Relaxed structures: ScGaAl2N4

A uniaxial stress strained ScGaAl2N4 along [100]. Positive strain is tensile. Indices refer to the conventional cell of the ordered crystal (Cmmm). On the tetragonal axes of the simpler crystal in which Sc and Ga aren't told apart, [100] is of the type <100>. The atoms and the rest of the lattice relaxed, so that the only stress is the imposed one.

ScGaAl2N4 (Cmmm), relaxed in TM (VASP):
{"group": "Cmmm", "cell": {"a": 5.962, "b": 8.43, "c": 3.006}, "sites": [["Al", "4f", 0.25, 0.25, 0.5], ["Ga", "2a", 0, 0, 0], ["N", "4h", 0.242, 0, 0.5], ["N", "4i", 0, 0.2445, 0], ["Sc", "2b", 0, 0.5, 0]]}

ScGaAl2N4 (Cmmm), -1.2% uniaxial strain along [100], relaxed in r2SCAN (VASP):
{"group": "Cmmm", "cell": {"a": 5.886, "b": 8.48, "c": 2.998}, "sites": [["Al", "4f", 0.25, 0.25, 0.5], ["Ga", "2a", 0, 0, 0], ["N", "4h", 0.2412, 0, 0.5], ["N", "4i", 0, 0.2452, 0], ["Sc", "2b", 0, 0.5, 0]]}

ScGaAl2N4 (Cmmm), -1.2% uniaxial strain along [100], relaxed in PBEsol (Quantum ESPRESSO):
{"group": "Cmmm", "cell": {"a": 5.87, "b": 8.455, "c": 2.995}, "sites": [["Al", "4f", 0.25, 0.25, 0.5], ["Ga", "2a", 0, 0, 0], ["N", "4h", 0.2425, 0, 0.5], ["N", "4i", 0, 0.2456, 0], ["Sc", "2b", 0, 0.5, 0]]}

ScGaAl2N4 (Cmmm), -1.2% uniaxial strain along [100], relaxed in TM (VASP):
{"group": "Cmmm", "cell": {"a": 5.89, "b": 8.48, "c": 3.003}, "sites": [["Al", "4f", 0.25, 0.25, 0.5], ["Ga", "2a", 0, 0, 0], ["N", "4h", 0.2414, 0, 0.5], ["N", "4i", 0, 0.2451, 0], ["Sc", "2b", 0, 0.5, 0]]}

ScGaAl2N4 (Cmmm), +1.2% uniaxial strain along [100], relaxed in r2SCAN (VASP):
{"group": "Cmmm", "cell": {"a": 6.029, "b": 8.369, "c": 3.007}, "sites": [["Al", "4f", 0.25, 0.25, 0.5], ["Ga", "2a", 0, 0, 0], ["N", "4h", 0.2424, 0, 0.5], ["N", "4i", 0, 0.244, 0], ["Sc", "2b", 0, 0.5, 0]]}

ScGaAl2N4 (Cmmm), +1.2% uniaxial strain along [100], relaxed in PBEsol (Quantum ESPRESSO):
{"group": "Cmmm", "cell": {"a": 6.012, "b": 8.348, "c": 3.002}, "sites": [["Al", "4f", 0.25, 0.25, 0.5], ["Ga", "2a", 0, 0, 0], ["N", "4h", 0.2438, 0, 0.5], ["N", "4i", 0, 0.2443, 0], ["Sc", "2b", 0, 0.5, 0]]}

ScGaAl2N4 (Cmmm), +1.2% uniaxial strain along [100], relaxed in TM (VASP):
{"group": "Cmmm", "cell": {"a": 6.033, "b": 8.382, "c": 3.009}, "sites": [["Al", "4f", 0.25, 0.25, 0.5], ["Ga", "2a", 0, 0, 0], ["N", "4h", 0.2426, 0, 0.5], ["N", "4i", 0, 0.2439, 0], ["Sc", "2b", 0, 0.5, 0]]}

ScGaAl2N4 (Cmmm), +2.4% uniaxial strain along [100], relaxed in r2SCAN (VASP):
{"group": "Cmmm", "cell": {"a": 6.1, "b": 8.314, "c": 3.012}, "sites": [["Al", "4f", 0.25, 0.25, 0.5], ["Ga", "2a", 0, 0, 0], ["N", "4h", 0.2431, 0, 0.5], ["N", "4i", 0, 0.2434, 0], ["Sc", "2b", 0, 0.5, 0]]}

ScGaAl2N4 (Cmmm), +2.4% uniaxial strain along [100], relaxed in PBEsol (Quantum ESPRESSO):
{"group": "Cmmm", "cell": {"a": 6.084, "b": 8.296, "c": 3.006}, "sites": [["Al", "4f", 0.25, 0.25, 0.5], ["Ga", "2a", 0, 0, 0], ["N", "4h", 0.2446, 0, 0.5], ["N", "4i", 0, 0.2436, 0], ["Sc", "2b", 0, 0.5, 0]]}

ScGaAl2N4 (Cmmm), +2.4% uniaxial strain along [100], relaxed in TM (VASP):
{"group": "Cmmm", "cell": {"a": 6.105, "b": 8.33, "c": 3.012}, "sites": [["Al", "4f", 0.25, 0.25, 0.5], ["Ga", "2a", 0, 0, 0], ["N", "4h", 0.2434, 0, 0.5], ["N", "4i", 0, 0.2432, 0], ["Sc", "2b", 0, 0.5, 0]]}

ScGaAl2N4 (Cmmm), +2.4% uniaxial strain along [100], other dimensions held, relaxed in r2SCAN (VASP):
{"group": "Cmmm", "cell": {"a": 6.1, "b": 8.424, "c": 3.002}, "sites": [["Al", "4f", 0.25, 0.25, 0.5], ["Ga", "2a", 0, 0, 0], ["N", "4h", 0.2424, 0, 0.5], ["N", "4i", 0, 0.244, 0], ["Sc", "2b", 0, 0.5, 0]]}

ScGaAl2N4 (Cmmm), +2.4% uniaxial strain along [100], other dimensions held, relaxed in PBEsol (Quantum ESPRESSO):
{"group": "Cmmm", "cell": {"a": 6.084, "b": 8.401, "c": 2.998}, "sites": [["Al", "4f", 0.25, 0.25, 0.5], ["Ga", "2a", 0, 0, 0], ["N", "4h", 0.2438, 0, 0.5], ["N", "4i", 0, 0.2443, 0], ["Sc", "2b", 0, 0.5, 0]]}

ScGaAl2N4 (Cmmm), +2.4% uniaxial strain along [100], other dimensions held, relaxed in TM (VASP):
{"group": "Cmmm", "cell": {"a": 6.105, "b": 8.43, "c": 3.006}, "sites": [["Al", "4f", 0.25, 0.25, 0.5], ["Ga", "2a", 0, 0, 0], ["N", "4h", 0.2427, 0, 0.5], ["N", "4i", 0, 0.2439, 0], ["Sc", "2b", 0, 0.5, 0]]}
